Relaxed structures: Ba2MgB2O6

In Ba2MgB2O6, every Mg atom was replaced by Ca or Zn. Each began in the structure of Ba2MgB2O6, and the atoms and the lattice relaxed within its symmetry.

Ba2MgB2O6 (R-3m), relaxed in PBEsol (Quantum ESPRESSO):
{"group": "R-3m", "cell": {"a": 5.345, "c": 16.419}, "sites": [["B", "6c", 0, 0, 0.4109], ["Ba", "6c", 0, 0, 0.2236], ["Mg", "3a", 0, 0, 0], ["O", "18h", 0.0329, 0.5165, 0.2567]]}

Ba2MgB2O6 (R-3m), relaxed in WC (SIESTA):
{"group": "R-3m", "cell": {"a": 5.359, "c": 16.329}, "sites": [["B", "6c", 0, 0, 0.4118], ["Ba", "6c", 0, 0, 0.2242], ["Mg", "3a", 0, 0, 0], ["O", "18h", 0.0319, 0.5159, 0.256]]}

Ba2CaB2O6 (R-3m), relaxed in PBEsol (Quantum ESPRESSO):
{"group": "R-3m", "cell": {"a": 5.47, "c": 17.363}, "sites": [["B", "6c", 0, 0, 0.4181], ["Ba", "6c", 0, 0, 0.2186], ["Ca", "3a", 0, 0, 0], ["O", "18h", 0.0401, 0.5201, 0.2492]]}

Ba2CaB2O6 (R-3m), relaxed in WC (SIESTA):
{"group": "R-3m", "cell": {"a": 5.481, "c": 17.144}, "sites": [["B", "6c", 0, 0, 0.4188], ["Ba", "6c", 0, 0, 0.2205], ["Ca", "3a", 0, 0, 0], ["O", "18h", 0.0388, 0.5194, 0.2489]]}

Ba2ZnB2O6 (R-3m), unstable to distortion according to a learned potential, relaxed in PBEsol (Quantum ESPRESSO):
{"group": "R-3m", "cell": {"a": 5.35, "c": 16.426}, "sites": [["B", "6c", 0, 0, 0.4114], ["Ba", "6c", 0, 0, 0.2236], ["O", "18h", 0.0331, 0.5165, 0.2552], ["Zn", "3a", 0, 0, 0]]}

Ba2ZnB2O6 (R-3m), unstable to distortion according to a learned potential, relaxed in WC (SIESTA):
{"group": "R-3m", "cell": {"a": 5.356, "c": 16.338}, "sites": [["B", "6c", 0, 0, 0.412], ["Ba", "6c", 0, 0, 0.2243], ["O", "18h", 0.0314, 0.5157, 0.2547], ["Zn", "3a", 0, 0, 0]]}
